Crystal record: Ga5AlAs3Sb3 (R3)

The starting structure is that of GaAs (P6_3mc), with 1/2 of the As replaced by Sb and 1/6 of the Ga replaced by Al in one ordered arrangement.

Method
The geometry is from PBEsol (VASP, 520 eV cutoff) under symmetry constraints. Values from the machine-learned potential PET-OMat-S follow a separate relaxation.

Computing times, on virtual CPUs of a shared server
Method | k-points | One run
PBEsol (VASP) | 5×5×5 | not given
r2SCAN (GPAW) | 5×5×5 | 7.3 min on 8 CPUs
PET-OMat-S | n/a | under 1 s on 1 CPU
One run is the wall time to compute the 12-atom cell from scratch, at fixed geometry with those k-points, plus any analysis of its bands, orbitals and charges, which differs between methods.

The density of states is a broadened average over interpolated bands, and can be 20% or more from the value at the Fermi level itself.

Structure
Trigonal, R3 (No. 146, hexagonal axes), with a = 7.206 Å, c = 20.604 Å
Al 3a (0, 0, 0.1729)
Ga 9b (0.0005, 0.3344, 0.3286), 3a (0, 0, 0.8384), 3a (0, 0, 0.5044)
As 3a (0, 0, 0.9580), 3a (0, 0, 0.2925), 3a (0, 0, 0.6242)
Sb 9b (0.3346, 0.0006, 0.1240)

Stability
At 0 K, PET-OMat-S finds no imaginary vibration at the zone centre.

Properties
Property | Method and value
Formation energy (eV/atom) | PBEsol gives −0.172, PET-OMat-S gives −0.205
Volume per atom (Å³) | PBEsol gives 25.74, PET-OMat-S gives 26.97
Bulk modulus (GPa) | PET-OMat-S gives 49
Density of states within 0.4 eV of E_F (states/eV per atom) | PBEsol gives 0.05

It has no band gap in PBEsol.